Trigonal H2ZrWO6 from first principles

This crystal was modelled from H2TiWO6 (R3; itself made from LiNbO3 by substitution) by replacing Ti by Zr.

How was it computed?
PBEsol: plane-wave DFT (VASP), gave the structure
PET-OMAD-S: machine-learned potential, relaxed for itself

Computing times, on virtual CPUs of a shared server
Method | k-points | One run
PBEsol (VASP) | 6×6×6 | 2.1 min on 1 CPU
PET-OMAD-S | n/a | under 1 s on 1 CPU
One run is the wall time to compute the 10-atom cell from scratch, at fixed geometry with those k-points, plus any analysis of its bands, orbitals and charges, which differs between methods.

A machine-learned potential finds that this structure, once disturbed, distorts and gains at least 230 meV per atom. Spin-orbit coupling is left out of the properties listed below, though the crystal holds W.

Where are the atoms?
The crystal is trigonal (R-3). Its primitive cell in fractional coordinates:
a, b, c = 5.525, 5.525, 5.525 Å; α, β, γ = 49.97°, 49.97°, 49.97°
H 0.7618 0.7618 0.7618
H 0.2495 0.2495 0.2495
O 0.2688 0.5511 0.9326
O 0.5511 0.9326 0.2688
O 0.9326 0.2688 0.5511
O 0.4602 0.0787 0.7425
O 0.7425 0.4602 0.0787
O 0.0787 0.7425 0.4602
Zr 0.0056 0.0056 0.0056
W 0.5056 0.5056 0.5056

Zr has 6 O at 2.11 Å; H has 3 O at 1.45 Å; W has 6 O at 1.93 Å.

What does the calculation predict?
Band gap (eV): PBEsol gives 2.05
Formation energy (eV/atom): PBEsol gives −2.010
Volume per atom (Å³): PBEsol gives 9.10, PET-OMAD-S gives 9.05
Harmonic-mean electron mass (m_e): PBEsol gives 0.595
Harmonic-mean hole mass (m_e): PBEsol gives 0.75

In PBEsol the gap is indirect; the valence edge is mainly O p; the conduction edge is mainly W d and Zr d.

What is known of its stability?
At 0 K, PET-OMAD-S finds it unstable, with imaginary vibration at the zone centre (down to 1410i cm⁻¹).